Relaxed structures: Cu2Al2SeSTe2

In Cu2Al2SeSTe2, a fraction x of the Al atoms was replaced by In. Every composition used one cell of 8 atoms with 2 of these sites, and the atoms and the lattice relaxed.

Cu2Al2SeSTe2 (C2), relaxed in PBE0 (VASP):
{"group": "C2", "cell": {"a": 12.656, "b": 5.806, "c": 5.764, "beta": 116.69}, "sites": [["Al", "4c", 0.1133, 0.7406, 0.3695], ["Cu", "4c", 0.1082, 0.2624, 0.8424], ["S", "2b", 0, 0.5162, 0.5], ["Se", "2a", 0, 0.9859, 0], ["Te", "4c", 0.2499, 0.996, 0.7575]]}

Cu2AlInSeSTe2 (P1), relaxed in PBEsol (our DFT code):
8
Lattice="-2.8809 -6.455 0.0088 2.8958 -3.8554 5.2157 -2.9095 6.468 0.0001" pbc="T T T"
Te -2.833 3.249 0.183
Cu -4.28 -1.103 0.476
Se -2.808 -5.772 1.202
Cu -1.366 -3.974 2.142
Te -3.01 -2.065 2.49
In -1.498 0.109 3.242
S -0.055 -4.405 3.962
Al 1.383 -2.707 4.597

Cu2AlInSeSTe2 (P1), relaxed in HSE06 (our DFT code):
8
Lattice="-2.9401 -6.5033 -0.0032 2.9553 -3.8745 5.2643 -2.9605 6.5125 0.0044" pbc="T T T"
Te -2.884 3.25 0.14
Cu -4.365 -1.122 0.48
Se -2.941 -5.819 1.198
Cu -1.387 -3.98 2.15
Te -3.067 -2.055 2.548
In -1.52 0.103 3.274
S 0.019 -4.432 3.999
Al 1.417 -2.721 4.638

Cu2AlInSeSTe2 (P1), relaxed in PBE0 (VASP):
8
Lattice="-2.9444 -6.509 -0.0055 2.9594 -3.8759 5.2699 -2.9629 6.5173 0.0052" pbc="T T T"
Te -2.887 3.251 0.136
Cu -4.371 -1.127 0.48
Se -2.95 -5.824 1.197
Cu -1.386 -3.976 2.151
Te -3.07 -2.054 2.552
In -1.522 0.104 3.278
S 0.023 -4.435 4.002
Al 1.419 -2.726 4.644
